Relaxed structures: Sr2Al2Si2PN5

In Sr2Al2Si2PN5, every Al atom was replaced by Sc, Ga or In. Each began in the structure of Sr2Al2Si2PN5, and the atoms and the lattice relaxed within its symmetry.

Sr2Al2Si2PN5 (P1), relaxed in r2SCAN+SOC:
12
Lattice="6.0958 0.1775 0.1651 0.1605 5.4524 -0.1299 -2.8538 -0.2131 4.9045" pbc="T T T"
Sr 0.792 2.732 0.724
Al 2.808 5.365 0.734
N 3.245 3.499 0.965
N 0.869 0.175 1.396
N 4.108 0.895 1.968
Si 3.617 2.554 2.368
Si -0.422 0.131 2.518
P -0.793 3.525 3.032
N 2.489 2.536 3.65
Sr 2.788 5.355 3.934
N 0.048 0.665 4.145
Al 0.788 2.402 4.265

Sr2Sc2Si2PN5 (P1), relaxed in PBEsol:
12
Lattice="6.363 0.1733 -0.0539 0.1622 5.6892 -0.104 -3.1592 -0.1888 5.0114" pbc="T T T"
Sc 2.699 5.496 0.342
Sr 0.808 2.832 0.994
N 0.619 0.092 1.105
N 3.191 3.728 1.241
N 4.243 1.168 1.688
Si -0.616 0.184 2.309
Si 3.766 2.69 2.49
P -0.861 3.827 3.197
Sr 2.776 5.533 3.548
N -0.025 0.804 3.81
N 2.661 2.53 3.786
Sc 0.855 2.374 4.665

Sr2Sc2Si2PN5 (P1), relaxed in r2SCAN+SOC:
12
Lattice="6.3982 0.1825 -0.0303 0.1698 5.7347 -0.0939 -3.1583 -0.1853 5.0271" pbc="T T T"
Sc 2.71 5.524 0.361
Sr 0.808 2.85 0.992
N 0.63 0.106 1.139
N 3.221 3.742 1.252
N 4.308 1.205 1.744
Si -0.6 0.202 2.341
Si 3.795 2.727 2.51
P -0.867 3.868 3.208
Sr 2.812 5.595 3.592
N -0.004 0.799 3.846
N 2.692 2.566 3.802
Sc 0.871 2.401 4.675

Sr2Ga2Si2PN5 (P1), relaxed in PBEsol:
12
Lattice="6.1568 0.2066 0.1804 0.187 5.4783 -0.1267 -2.8715 -0.2239 4.9322" pbc="T T T"
Sr 0.827 2.76 0.719
Ga 2.849 5.392 0.768
N 3.241 3.482 1.014
N 0.791 0.227 1.309
N 4.153 0.915 2.04
Si 3.672 2.572 2.419
Si -0.426 0.122 2.517
P -0.777 3.534 3.032
N 2.618 2.602 3.767
Sr 2.866 5.431 4.007
N 0.112 0.612 4.133
Ga 0.816 2.435 4.25

Sr2Ga2Si2PN5 (P1), relaxed in r2SCAN+SOC:
12
Lattice="6.1658 0.2066 0.1822 0.1862 5.4993 -0.1163 -2.8748 -0.2147 4.9406" pbc="T T T"
Sr 0.83 2.758 0.72
Ga 2.855 5.415 0.788
N 3.263 3.5 1.015
N 0.807 0.218 1.35
N 4.177 0.939 2.051
Si 3.679 2.59 2.421
Si -0.425 0.126 2.536
P -0.781 3.556 3.033
N 2.606 2.61 3.748
Sr 2.857 5.455 4.031
N 0.094 0.633 4.15
Ga 0.809 2.457 4.254

Sr2In2Si2PN5 (P1), relaxed in PBEsol:
12
Lattice="6.4085 0.2134 0.1545 0.194 5.6905 -0.1163 -3.0156 -0.2179 5.1171" pbc="T T T"
Sr 0.785 2.896 0.797
In 2.935 5.603 0.789
N 0.647 0.302 1.24
N 3.214 3.481 1.166
N 4.347 1.013 2.208
Si -0.462 0.144 2.551
Si 3.823 2.666 2.556
P -0.89 3.756 3.099
N 2.871 2.692 3.98
N 0.249 0.518 4.115
Sr 2.87 0.011 4.24
In 0.843 2.562 4.365

Sr2In2Si2PN5 (P1), relaxed in r2SCAN+SOC:
12
Lattice="6.4245 0.2155 0.1542 0.1952 5.7205 -0.1088 -3.024 -0.2123 5.1303" pbc="T T T"
Sr 0.794 2.901 0.793
In 2.946 5.632 0.806
N 3.24 3.505 1.174
N 0.655 0.29 1.273
N 4.372 1.039 2.213
Si -0.467 0.15 2.567
Si 3.836 2.686 2.561
P -0.889 3.779 3.097
N 2.868 2.699 3.968
N 0.218 0.543 4.133
Sr 2.87 0.015 4.256
In 0.84 2.584 4.377

Sr2Ga2Si2PN5 (P1), held on the lattice of Sr2Al2Si2PN5, relaxed in r2SCAN:
12
Lattice="6.0967 0.1778 0.1658 0.1608 5.4536 -0.1312 -2.8536 -0.2145 4.9025" pbc="T T T"
Sr 0.802 2.736 0.714
Ga 2.804 5.362 0.758
N 3.217 3.465 0.997
N 0.792 0.205 1.323
N 4.116 0.901 2
Si 3.629 2.543 2.385
Si -0.432 0.119 2.503
P -0.789 3.527 3.011
N 2.564 2.56 3.706
Sr 2.787 5.373 3.967
N 0.071 0.622 4.108
Ga 0.783 2.422 4.214

Sr2Ga2Si2PN5 (P1), held on the lattice of Sr2Al2Si2PN5, relaxed in PBEsol:
12
Lattice="6.0952 0.1792 0.1562 0.163 5.4389 -0.1489 -2.8599 -0.231 4.8931" pbc="T T T"
Sr 0.804 2.739 0.711
Ga 2.797 5.343 0.722
N 3.198 3.451 0.991
N 0.774 0.21 1.28
N 4.095 0.878 1.983
Si 3.625 2.526 2.376
Si -0.437 0.112 2.48
P -0.787 3.508 3.006
N 2.575 2.55 3.716
Sr 2.793 5.35 3.921
N 0.085 0.598 4.086
Ga 0.789 2.398 4.204

Sr2Ga2Si2PN5 (P1), held on the lattice of Sr2Al2Si2PN5, relaxed in r2SCAN+SOC:
12
Lattice="6.0959 0.1775 0.165 0.1605 5.4524 -0.1299 -2.8539 -0.2131 4.9044" pbc="T T T"
Sr 0.801 2.736 0.715
Ga 2.803 5.361 0.76
N 3.217 3.464 0.997
N 0.792 0.205 1.324
N 4.115 0.901 2.001
Si 3.627 2.543 2.385
Si -0.432 0.119 2.504
P -0.79 3.526 3.013
N 2.563 2.56 3.707
Sr 2.787 5.372 3.969
N 0.071 0.623 4.109
Ga 0.782 2.422 4.216
